Cu3Y2AlO6 (C2/m)

This crystal was modelled from CuAlO2 (R-3m) by replacing 66.7% of the Al by Y in an ordered pattern.

HSE06: hybrid DFT (VASP), gave the structure
r2SCAN: meta-GGA DFT (VASP), relaxed for itself
PBEsol+U: local-orbital DFT (SIESTA; U = 4.5 eV on Cu 3d), at the HSE06 geometry
MACE-MPA-0: machine-learned potential, relaxed for itself

Computing times, on virtual CPUs of a shared Intel Xeon server
Method | k-points | One run
HSE06 (VASP) | 3×3×2 | not given
r2SCAN (VASP) | 7×7×5 | not given
PBEsol+U (SIESTA) | 7×7×5 | 67 s on 4 CPUs
MACE-MPA-0 | n/a | under 1 s on 1 CPU
One run is the wall time to compute the 12-atom cell from scratch, at fixed geometry with those k-points, plus any analysis of its bands, orbitals and charges, which differs between methods. Semilocal runs correct the energies, forces and stresses of HSE06 (VASP) for a coarse k-mesh, and a single run's time leaves them out.

The HSE06 k-mesh is coarse, which can put its gap about 0.1 eV off.

The crystal is monoclinic (C2/m). Its primitive cell in fractional coordinates:
a, b, c = 5.722, 5.716, 5.981 Å; α, β, γ = 108.78°, 80.74°, 119.97°
O 0.0413 0.9339 0.6767
O 0.3333 0.5213 0.6781
O 0.6253 0.2259 0.6767
O 0.3333 0.812 0.3219
O 0.6253 0.3994 0.3233
O 0.0413 0.1074 0.3233
Y 0.9996 0.4998 0.5
Y 0.6671 0.8335 0.5
Al 0.3333 0.1667 0.5
Cu 0.0446 0.0223 0
Cu 0.3333 0.6667 0
Cu 0.6221 0.311 0

Y has 6 O at 2.27 Å; Al has 6 O at 1.95 to 1.96 Å.

Property | HSE06 | r2SCAN | PBEsol+U | MACE-MPA-0
Band gap (eV) | 3.61 | 2.58 | 2.41 | n/a
Formation energy (eV/atom) | −2.392 | −2.466 | n/a | −2.334
Volume per atom (Å³) | 13.37 | 13.35 | n/a | 13.68
Harmonic-mean hole mass (m_e) | n/a | 2.54 | n/a | n/a

In HSE06 the gap is indirect; the valence edge is mainly Cu d.

At 0 K, PBEsol in the program VASP finds it unstable, with imaginary vibration at the zone centre (down to 51i cm⁻¹).